Relaxed structures: Sc3In2N5

A uniaxial stress strained Sc3In2N5 along [001]. Positive strain is tensile. Indices refer to the conventional cell of the ordered crystal (C2/m). On the cubic axes of the simpler crystal in which Sc and In aren't told apart, [001] is of the type <111>. The atoms and the rest of the lattice relaxed, so that the only stress is the imposed one.

Sc3In2N5 (C2/m), -0.5% uniaxial strain along [001], relaxed in PBEsol (VASP):
{"group": "C2/m", "cell": {"a": 10.651, "b": 3.225, "c": 7.794, "beta": 118.82}, "sites": [["In", "4i", 0.0986, 0.5, 0.3952], ["N", "2c", 0, 0, 0.5], ["N", "4i", 0.1056, 0.5, 0.91], ["N", "4i", 0.2004, 0, 0.2905], ["Sc", "2a", 0, 0, 0], ["Sc", "4i", 0.2009, 0, 0.8014]]}

Sc3In2N5 (C2/m), +0.5% uniaxial strain along [001], relaxed in PBEsol (VASP):
{"group": "C2/m", "cell": {"a": 10.656, "b": 3.218, "c": 7.872, "beta": 119.09}, "sites": [["In", "4i", 0.0987, 0.5, 0.3953], ["N", "2c", 0, 0, 0.5], ["N", "4i", 0.1056, 0.5, 0.91], ["N", "4i", 0.2003, 0, 0.2903], ["Sc", "2a", 0, 0, 0], ["Sc", "4i", 0.2008, 0, 0.8017]]}

Sc3In2N5 (C2/m), +1% uniaxial strain along [001], relaxed in PBEsol (VASP):
{"group": "C2/m", "cell": {"a": 10.659, "b": 3.215, "c": 7.912, "beta": 119.22}, "sites": [["In", "4i", 0.0987, 0.5, 0.3953], ["N", "2c", 0, 0, 0.5], ["N", "4i", 0.1056, 0.5, 0.91], ["N", "4i", 0.2003, 0, 0.2902], ["Sc", "2a", 0, 0, 0], ["Sc", "4i", 0.2007, 0, 0.8018]]}

Sc3In2N5 (C2/m), +1% uniaxial strain along [001], other dimensions held, relaxed in PBEsol (VASP):
{"group": "C2/m", "cell": {"a": 10.677, "b": 3.221, "c": 7.912, "beta": 119.2}, "sites": [["In", "4i", 0.0987, 0.5, 0.3953], ["N", "2c", 0, 0, 0.5], ["N", "4i", 0.1056, 0.5, 0.91], ["N", "4i", 0.2003, 0, 0.2902], ["Sc", "2a", 0, 0, 0], ["Sc", "4i", 0.2008, 0, 0.8018]]}
